Y8FeSb3Te4 (R-3m)

This crystal was built from Y8GaSb3Te4 (R-3m) by replacing Ga by Fe.

r2SCAN: meta-GGA DFT (VASP), gave the structure
PBEsol: plane-wave DFT (VASP), relaxed for itself
MACE-MPA-0: machine-learned potential, relaxed for itself

Computing times, on virtual CPUs of a shared Intel Xeon server
Method | k-points | One run
r2SCAN (VASP) | 5×5×5 | not given
r2SCAN (GPAW) | 5×5×5 | 59 min on 8 CPUs
PBEsol (VASP) | 5×5×5 | not given
MACE-MPA-0 | n/a | under 1 s on 1 CPU
One run is the wall time to compute the 16-atom cell from scratch, at fixed geometry with those k-points, plus any analysis of its bands, orbitals and charges, which differs between methods.

The properties listed below are for a state with no moment on Fe. The density of states is a broadened average over interpolated bands, and can be 20% or more from the value at the Fermi level itself.

Method | Formation energy (eV/atom) | Volume per atom (Å³) | Bulk modulus (GPa) | Density of states within 0.4 eV of E_F (states/eV per atom)
r2SCAN | −1.233 | 29.11 | n/a | 0.52
PBEsol | −1.090 | 27.77 | n/a | 0.56
MACE-MPA-0 | −1.096 | 29.46 | 55 | n/a

It has no band gap in r2SCAN.

At 0 K, MACE-MPA-0 finds no imaginary vibration at the zone centre.

The crystal is trigonal (R-3m). Its primitive cell in fractional coordinates:
a, b, c = 8.769, 8.769, 8.769 Å; α, β, γ = 58.99°, 58.99°, 58.99°
Fe 0 0 0
Y 0.2544 0.2544 0.2544
Y 0.7456 0.7456 0.7456
Y 0.223 0.7731 0.223
Y 0.777 0.2269 0.777
Y 0.223 0.223 0.7731
Y 0.777 0.777 0.2269
Y 0.7731 0.223 0.223
Y 0.2269 0.777 0.777
Sb 0.5 0.5 0
Sb 0 0.5 0.5
Sb 0.5 0 0.5
Te 0.5 0.5 0.5
Te 0 0 0.5
Te 0.5 0 0
Te 0 0.5 0